Trigonal NbCoSi from first principles

NbCoSi was built from VCoSi (R-3m; itself made from CoSi2 by substitution) by replacing V by Nb.

Method
The DFT code relaxed the cell in r2SCAN, with the DFT code's soft PAW datasets, plane waves to 500 eV, Gaussian smearing of 0.1 eV. A copy was also relaxed with the hybrid HSE06, PBEsol and the machine-learned potential SevenNet-l3i5.

Computing times, on virtual CPUs of a shared AMD EPYC server
Method | k-points | One run
r2SCAN | 12×12×12 | 81 s on 1 CPU
PBEsol | 12×12×12 | 53 s on 1 CPU
r2SCAN (second run) | 12×12×12 | 47 s on 1 CPU
HSE06 | 11×11×11 | 46 s on 12 CPUs
SevenNet-l3i5 | n/a | under 1 s on 1 CPU
One run is the wall time to compute the 6-atom cell from scratch, at fixed geometry with those k-points, plus any analysis of its bands, orbitals and charges, which differs between methods.

The properties listed below are for a state with no moment on Co.

Structure
data_NbCoSi
_symmetry_space_group_name_H-M 'R-3m'
_symmetry_Int_Tables_number 166
_cell_length_a 3.832
_cell_length_b 3.832
_cell_length_c 21.377
_cell_angle_alpha 90
_cell_angle_beta 90
_cell_angle_gamma 120
loop_
_atom_site_label
_atom_site_fract_x
_atom_site_fract_y
_atom_site_fract_z
Si1 0 0 0.3698
Nb1 0 0 0.1175
Co1 0 0 0
Co2 0 0 0.5

Stability
At 0 K, PBEsol finds no imaginary vibration at the zone centre, though SevenNet-l3i5 finds it unstable, with imaginary vibration in a supercell of 24 atoms (down to 65i cm⁻¹).

Properties
Property | r2SCAN | HSE06 | PBEsol | SevenNet-l3i5
Band gap (eV) | 0.17 | 0.51 | 0.05 | n/a
Formation energy (eV/atom) | −0.138 | −0.030 | −0.225 | −0.252
Volume per atom (Å³) | 15.11 | 14.89 | 14.90 | 15.29
Bulk modulus (GPa) | 186 | 194 | 187 | 151
Shear modulus (GPa) | 87 | 95 | 76 | 45
Debye temperature from elasticity (K) | 487 | 508 | 457 | 355
Highest TO phonon at Γ (cm⁻¹) | n/a | 368 | 351 | 352

The r2SCAN gap is so narrow that the bands may be crossed or inverted.